Computed properties of Li7Cu (Pmmm)

Li7Cu was modelled from Ag7Cu (Cmmm) by replacing Ag by Li, then relaxing it anew from a structure of space group Pmmm.

How was it computed?
r2SCAN: meta-GGA DFT (our DFT code), gave the structure
PBEsol: plane-wave DFT (our DFT code), relaxed for itself
PET-OMat-S: machine-learned potential, relaxed for itself

Computing times, on virtual CPUs of a shared AMD EPYC server
Method | k-points | One run
r2SCAN (our DFT code) | 14×7×5 | 43 s on 1 CPU
r2SCAN (GPAW) | 14×7×5 | not given
PBEsol (our DFT code) | 14×7×5 | 28 s on 1 CPU
MS-PBEl (VASP) | 14×7×5 | not given
MS2 (GPAW) | 14×7×5 | not given
HSE06 (our DFT code) | 11×6×4 | 40 s on 4 CPUs
HSEsol (our DFT code) | 11×6×4 | 42 s on 4 CPUs
PET-OMat-S | n/a | under 1 s on 1 CPU
One run is the wall time to compute the 8-atom cell from scratch, at fixed geometry with those k-points, plus any analysis of its bands, orbitals and charges, which differs between methods.

The cell's proportions changed by 49% as it relaxed. The density of states is a broadened average over interpolated bands, and can be 20% or more from the value at the Fermi level itself. A review of the runs doubts the density of states and formation energy from HSE06 (our DFT code) and HSEsol (our DFT code), as the k-mesh, or the interpolation on it, may be too coarse.

Where are the atoms?
The crystal is orthorhombic, Pmmm (No. 47), with a = 3.345 Å, b = 6.370 Å, c = 6.799 Å. Its sites are Cu 1a (0, 0, 0); Li 1e (0, 1/2, 0), 1c (0, 0, 1/2), 1g (0, 1/2, 1/2), 4v (1/2, 0.223, 0.219).

What is known of its stability?
At 0 K, PBEsol finds almost no stiffness against one strain. In r2SCAN another structure, of space group Cmmm, lies 7 meV/atom lower.

What does the calculation predict?
Formation energy (eV/atom): r2SCAN gives 0.035, PBEsol gives 0.031, PET-OMat-S gives 0.004
Volume per atom (Å³): r2SCAN gives 18.11, PBEsol gives 17.52, PET-OMat-S gives 17.54
Bulk modulus (GPa): PET-OMat-S gives 17
Density of states at E_F (states/eV per atom): r2SCAN gives 0.38, PBEsol gives 0.42
Highest phonon at Γ (cm⁻¹): PBEsol gives 390, PET-OMat-S gives 381

It has no band gap in r2SCAN, and the states at the Fermi level are mainly Li s and Li p. It has none in HSE06 or HSEsol either.